Relaxed structures: Fe3Sn

One point defect at a time was put into Fe3Sn: Fe vacancy; Sn vacancy; Fe-on-Sn antisite. The perfect cell has 24 atoms. Its lattice was held, and the atoms relaxed.

A neutral Fe vacancy in Fe3Sn (P63/mmc), 24-atom cell, spin-polarized, relaxed in PBEsol (VASP):
23
Lattice="5.3534 0 4.2527 -2.6767 4.6362 4.2527 -2.6767 -4.6362 4.2527" pbc="T T T"
Fe -0.008 -1.434 3.209
Fe -1.226 0.686 3.185
Fe 1.188 0.674 3.218
Sn -0.106 -3.097 5.334
Fe 1.277 -0.724 5.341
Fe 4.147 -0.7 5.339
Fe -1.117 -0.613 5.315
Fe 0.044 1.46 5.305
Sn 2.783 1.539 5.298
Sn -2.677 1.556 5.316
Fe -1.47 3.936 5.293
Sn -2.676 -1.589 7.319
Fe 1.488 -3.963 7.414
Fe 0 -1.433 7.442
Fe -4.127 0.686 7.447
Fe 1.219 0.708 7.417
Sn 0 3.093 7.442
Fe 2.684 3.202 7.423
Fe -1.219 0.708 7.467
Sn 2.676 -1.589 7.566
Fe -1.277 -0.724 9.544
Fe 1.117 -0.613 9.57
Fe -0.044 1.46 9.579

A neutral Sn vacancy in Fe3Sn (P63/mmc), 24-atom cell, spin-polarized, relaxed in PBEsol (VASP):
{"group": "R32", "cell": {"a": 9.272, "c": 12.758}, "sites": [["Fe", "9d", 0, 0.4759, 0], ["Fe", "9e", 0, 0.1819, 0.5], ["Fe", "18f", 0.0012, 0.1792, 0.8383], ["Fe", "18f", 0.0087, 0.4927, 0.6664], ["Sn", "6c", 0, 0, 0.3317], ["Sn", "9e", 0, 0.6674, 0.5]]}

A neutral Fe-on-Sn antisite in Fe3Sn (P63/mmc), 24-atom cell, spin-polarized, relaxed in PBEsol (VASP):
{"group": "R32", "cell": {"a": 9.272, "c": 12.758}, "sites": [["Fe", "3a", 0, 0, 0], ["Fe", "9d", 0, 0.4821, 0], ["Fe", "9e", 0, 0.1923, 0.5], ["Fe", "18f", 0.0024, 0.1744, 0.8334], ["Fe", "18f", 0.0099, 0.4912, 0.666], ["Sn", "6c", 0, 0, 0.3379], ["Sn", "9e", 0, 0.6677, 0.5]]}
